Relaxed structures: YZn

A uniaxial stress strained YZn along [001]. Positive strain is tensile. The atoms and the rest of the lattice relaxed, so that the only stress is the imposed one.

YZn (Pm-3m), -3% uniaxial strain along [001], relaxed in PBEsol (our DFT code):
{"group": "P4/mmm", "cell": {"a": 3.56, "c": 3.416}, "sites": [["Y", "1a", 0, 0, 0], ["Zn", "1d", 0.5, 0.5, 0.5]]}

YZn (Pm-3m), -3% uniaxial strain along [001], relaxed in LDA (GPAW):
{"group": "P4/mmm", "cell": {"a": 3.507, "c": 3.364}, "sites": [["Y", "1a", 0, 0, 0], ["Zn", "1d", 0.5, 0.5, 0.5]]}

YZn (Pm-3m), -3% uniaxial strain along [001], relaxed in r2SCAN (our DFT code):
{"group": "P4/mmm", "cell": {"a": 3.602, "c": 3.459}, "sites": [["Y", "1a", 0, 0, 0], ["Zn", "1d", 0.5, 0.5, 0.5]]}

YZn (Pm-3m), -1.5% uniaxial strain along [001], relaxed in PBEsol (our DFT code):
{"group": "P4/mmm", "cell": {"a": 3.541, "c": 3.469}, "sites": [["Y", "1a", 0, 0, 0], ["Zn", "1d", 0.5, 0.5, 0.5]]}

YZn (Pm-3m), -1.5% uniaxial strain along [001], relaxed in LDA (GPAW):
{"group": "P4/mmm", "cell": {"a": 3.487, "c": 3.416}, "sites": [["Y", "1a", 0, 0, 0], ["Zn", "1d", 0.5, 0.5, 0.5]]}

YZn (Pm-3m), -1.5% uniaxial strain along [001], relaxed in r2SCAN (our DFT code):
{"group": "P4/mmm", "cell": {"a": 3.584, "c": 3.512}, "sites": [["Y", "1a", 0, 0, 0], ["Zn", "1d", 0.5, 0.5, 0.5]]}

YZn (Pm-3m), +1.5% uniaxial strain along [001], relaxed in PBEsol (our DFT code):
{"group": "P4/mmm", "cell": {"a": 3.502, "c": 3.574}, "sites": [["Y", "1a", 0, 0, 0], ["Zn", "1d", 0.5, 0.5, 0.5]]}

YZn (Pm-3m), +1.5% uniaxial strain along [001], relaxed in LDA (GPAW):
{"group": "P4/mmm", "cell": {"a": 3.449, "c": 3.52}, "sites": [["Y", "1a", 0, 0, 0], ["Zn", "1d", 0.5, 0.5, 0.5]]}

YZn (Pm-3m), +1.5% uniaxial strain along [001], relaxed in r2SCAN (our DFT code):
{"group": "P4/mmm", "cell": {"a": 3.547, "c": 3.619}, "sites": [["Y", "1a", 0, 0, 0], ["Zn", "1d", 0.5, 0.5, 0.5]]}

YZn (Pm-3m), +3% uniaxial strain along [001], relaxed in PBEsol (our DFT code):
{"group": "P4/mmm", "cell": {"a": 3.481, "c": 3.627}, "sites": [["Y", "1a", 0, 0, 0], ["Zn", "1d", 0.5, 0.5, 0.5]]}

YZn (Pm-3m), +3% uniaxial strain along [001], relaxed in LDA (GPAW):
{"group": "P4/mmm", "cell": {"a": 3.43, "c": 3.572}, "sites": [["Y", "1a", 0, 0, 0], ["Zn", "1d", 0.5, 0.5, 0.5]]}

YZn (Pm-3m), +3% uniaxial strain along [001], relaxed in r2SCAN (our DFT code):
{"group": "P4/mmm", "cell": {"a": 3.529, "c": 3.673}, "sites": [["Y", "1a", 0, 0, 0], ["Zn", "1d", 0.5, 0.5, 0.5]]}

YZn (Pm-3m), +3% uniaxial strain along [001], other dimensions held, relaxed in PBEsol (our DFT code):
{"group": "P4/mmm", "cell": {"a": 3.521, "c": 3.627}, "sites": [["Y", "1a", 0, 0, 0], ["Zn", "1d", 0.5, 0.5, 0.5]]}

YZn (Pm-3m), +3% uniaxial strain along [001], other dimensions held, relaxed in LDA (GPAW):
{"group": "P4/mmm", "cell": {"a": 3.468, "c": 3.572}, "sites": [["Y", "1a", 0, 0, 0], ["Zn", "1d", 0.5, 0.5, 0.5]]}

YZn (Pm-3m), +3% uniaxial strain along [001], other dimensions held, relaxed in r2SCAN (our DFT code):
{"group": "P4/mmm", "cell": {"a": 3.566, "c": 3.673}, "sites": [["Y", "1a", 0, 0, 0], ["Zn", "1d", 0.5, 0.5, 0.5]]}
